Relaxed structures: CoIr

The amount of Mn in CoIr was varied, by putting it in place of one Ir atom (next to 4 Co and 8 Ir) in cells of 32, 16 and 8 atoms. In each cell the atoms and the lattice relaxed.

Mn substituting for Ir (next to 4 Co and 8 Ir) in CoIr (P4/nmm), 6.25% Mn, spin-polarized, relaxed in PBE (VASP):
{"group": "I4mm", "cell": {"a": 5.395, "c": 28.105}, "sites": [["Co", "2a", 0, 0, 0.1237], ["Co", "2a", 0, 0, 0.2406], ["Co", "2a", 0, 0, 0.633], ["Co", "2a", 0, 0, 0.7363], ["Co", "4b", 0, 0.5, 0.1286], ["Co", "4b", 0, 0.5, 0.2386], ["Co", "8c", 0.2384, 0.2384, 0.183], ["Co", "8c", 0.239, 0.239, 0.5744], ["Ir", "2a", 0, 0, 0.3709], ["Ir", "2a", 0, 0, 0.5097], ["Ir", "2a", 0, 0, 0.872], ["Ir", "4b", 0, 0.5, 0.0102], ["Ir", "4b", 0, 0.5, 0.3717], ["Ir", "8c", 0.2487, 0.2487, 0.8023], ["Ir", "8c", 0.2492, 0.2492, 0.9413], ["Mn", "2a", 0, 0, 0.0114]]}

Mn substituting for Ir (next to 4 Co and 8 Ir) in CoIr (P4/nmm), 12.5% Mn, spin-polarized, relaxed in PBE (VASP):
16
Lattice="-2.6855 2.6855 0 -2.6855 -2.6855 0 2.6855 0 14.0899" pbc="T T T"
Ir -1.343 -1.343 1.632
Ir -1.343 1.343 1.632
Ir -2.685 0 3.597
Ir 0 0 3.614
Ir -1.343 -1.343 5.554
Ir -1.343 1.343 5.554
Co -2.685 0 7.356
Co 0 0 7.366
Co -1.343 -1.343 8.931
Co -1.343 1.343 8.931
Co -2.685 0 10.504
Co 0 0 10.48
Co -1.343 -1.343 12.019
Co -1.343 1.343 12.019
Mn -2.685 0 13.82
Ir 0 0 13.801

Mn substituting for Ir (next to 4 Co and 8 Ir) in CoIr (P4/nmm), 25% Mn, spin-polarized, relaxed in PBE (VASP) (doubtful):
8
Lattice="2.706 0 0 0 2.706 0 0 0 13.7141" pbc="T T T"
Ir 1.353 1.353 1.488
Ir 0 0 3.467
Ir 1.353 1.353 5.396
Co 0 0 7.189
Co 1.353 1.353 8.743
Co 0 0 10.274
Co 1.353 1.353 11.766
Mn 0 0 13.392
